Relaxed structures: CoNiSi2

Films of CoNiSi2 with (001) faces were cut to different thicknesses. Each has the bulk's composition, and bare surfaces. The in-plane lattice was held at the bulk's, and all atoms relaxed.

The (001) surface of CoNiSi2 (P21), 8.9 Å film, relaxed in PBEsol (VASP):
16
Lattice="4.4135 0 0 0 4.4208 0 0 0 20.5659" pbc="T T F"
Si 3.933 0.7 6.602
Ni 1.711 1.55 6.674
Si 1.74 3.758 7.176
Co 3.924 2.877 7.45
Si 2.648 1.509 8.747
Co 0.471 0.627 8.799
Si 0.428 2.878 9.549
Ni 2.653 3.785 9.636
Ni 1.815 1.574 10.93
Si 4.04 0.667 11.017
Co 3.997 2.837 11.766
Si 1.82 3.72 11.818
Co 0.544 0.667 13.116
Si 2.728 1.548 13.39
Ni 2.757 3.761 13.892
Si 0.534 2.91 13.964
